Relaxed structures: YbVO4

Films of YbVO4 with (100) faces were cut to different thicknesses. Each has the bulk's composition, and bare surfaces. The in-plane lattice was held at the bulk's, and all atoms relaxed.

The (100) surface of YbVO4 (I41/amd), 3.5 Å film, spin-polarized, relaxed in PBEsol (VASP):
12
Lattice="6.9948 0 0 0 6.1722 0 0 0 15.621" pbc="T T F"
O 3.497 4.979 6.559
O 0 5.822 6.559
O 2.204 1.139 7.811
O 4.791 1.139 7.811
Yb 0 1.435 7.811
Yb 3.497 3.194 7.811
O 1.293 3.49 7.811
O 5.702 3.49 7.811
V 0 4.678 7.811
V 3.497 6.124 7.811
O 3.497 4.979 9.062
O 0 5.822 9.062

The (100) surface of YbVO4 (I41/amd), 3.5 Å film, spin-polarized, relaxed in r2SCAN (our DFT code) (doubtful):
12
Lattice="7.0531 0 0 0 6.2218 0 0 0 15.621" pbc="T T F"
O 3.527 5.085 6.551
O 0 5.803 6.551
O 2.219 1.153 7.811
O 4.834 1.153 7.811
Yb 0 1.403 7.811
Yb 3.527 3.263 7.811
O 1.308 3.514 7.811
O 5.745 3.514 7.811
V 0 4.682 7.811
V 3.527 6.206 7.811
O 3.527 5.085 9.07
O 0 5.803 9.07

The (100) surface of YbVO4 (I41/amd), 7.0 Å film, spin-polarized, relaxed in PBEsol (VASP):
24
Lattice="6.9948 0 0 0 6.1722 0 0 0 19.1186" pbc="T T F"
O 3.497 4.973 6.547
O 0 5.828 6.547
O 2.195 1.121 7.678
O 4.799 1.121 7.678
O 1.302 3.508 7.678
O 5.693 3.508 7.678
V 0 4.655 7.724
V 3.497 6.147 7.724
Yb 0 1.533 7.902
Yb 3.497 3.096 7.902
O 3.497 5.086 9.11
O 0 5.716 9.11
O 0 2 10.008
O 3.497 2.629 10.008
Yb 0 0.01 11.216
Yb 3.497 4.619 11.216
O 2.195 0.422 11.441
O 4.799 0.422 11.441
V 3.497 1.569 11.395
V 0 3.061 11.395
O 1.302 4.207 11.441
O 5.693 4.207 11.441
O 0 1.887 12.571
O 3.497 2.742 12.571

The (100) surface of YbVO4 (I41/amd), 7.0 Å film, spin-polarized, relaxed in r2SCAN (our DFT code) (doubtful):
24
Lattice="7.0531 0 0 0 6.2218 0 0 0 19.1186" pbc="T T F"
O 3.527 5.071 6.534
O 0 5.818 6.534
O 2.213 1.128 7.674
O 4.84 1.128 7.674
O 1.314 3.538 7.674
O 5.74 3.538 7.674
V 0 4.67 7.725
V 3.527 6.218 7.725
Yb 0 1.507 7.876
Yb 3.527 3.159 7.876
O 3.527 5.157 9.105
O 0 5.731 9.105
O 0 2.047 10.014
O 3.527 2.62 10.014
Yb 0 0.048 11.243
Yb 3.527 4.618 11.243
O 2.213 0.427 11.445
O 4.84 0.427 11.445
V 3.527 1.559 11.393
V 0 3.107 11.393
O 1.314 4.239 11.445
O 5.74 4.239 11.445
O 0 1.96 12.584
O 3.527 2.707 12.584

The (100) surface of YbVO4 (I41/amd), 10.5 Å film, spin-polarized, relaxed in PBEsol (VASP):
36
Lattice="6.9948 0 0 0 6.1722 0 0 0 22.6161" pbc="T T F"
O 3.497 4.969 6.559
O 0 5.832 6.559
O 2.197 1.127 7.689
O 4.798 1.127 7.689
O 1.3 3.503 7.689
O 5.694 3.503 7.689
V 0 4.653 7.737
V 3.497 6.148 7.737
Yb 0 1.515 7.883
Yb 3.497 3.115 7.883
O 3.497 5.104 9.124
O 0 5.698 9.124
O 0 1.977 10.003
O 3.497 2.652 10.003
O 2.185 0.46 11.308
O 4.81 0.46 11.308
V 3.497 1.546 11.308
V 0 3.084 11.308
O 1.312 4.169 11.308
O 5.682 4.169 11.308
Yb 3.497 4.654 11.308
Yb 0 6.147 11.308
O 0 1.977 12.613
O 3.497 2.652 12.613
O 3.497 5.104 13.492
O 0 5.698 13.492
Yb 0 1.515 14.733
Yb 3.497 3.115 14.733
O 2.197 1.127 14.927
O 4.798 1.127 14.927
O 1.3 3.503 14.927
O 5.694 3.503 14.927
V 0 4.653 14.879
V 3.497 6.148 14.879
O 3.497 4.969 16.058
O 0 5.832 16.058

The (100) surface of YbVO4 (I41/amd), 10.5 Å film, spin-polarized, relaxed in r2SCAN (our DFT code) (doubtful):
36
Lattice="7.0531 0 0 0 6.2218 0 0 0 22.6161" pbc="T T F"
O 3.527 5.041 6.542
O 0 5.847 6.542
O 2.221 1.116 7.669
O 4.832 1.116 7.669
O 1.306 3.55 7.669
O 5.747 3.55 7.669
V 0 4.68 7.725
V 3.527 6.208 7.725
Yb 0 1.501 7.868
Yb 3.527 3.165 7.868
O 3.527 5.149 9.11
O 0 5.739 9.11
O 0 2.011 9.997
O 3.527 2.655 9.997
O 2.211 0.483 11.308
O 4.842 0.483 11.308
V 3.527 1.563 11.308
V 0 3.104 11.308
O 1.316 4.183 11.308
O 5.738 4.183 11.308
Yb 3.527 4.714 11.308
Yb 0 6.175 11.308
O 0 2.011 12.619
O 3.527 2.655 12.619
O 3.527 5.149 13.506
O 0 5.739 13.506
Yb 0 1.501 14.748
Yb 3.527 3.165 14.748
O 2.221 1.116 14.947
O 4.832 1.116 14.947
O 1.306 3.55 14.947
O 5.747 3.55 14.947
V 0 4.68 14.891
V 3.527 6.208 14.891
O 3.527 5.041 16.074
O 0 5.847 16.074
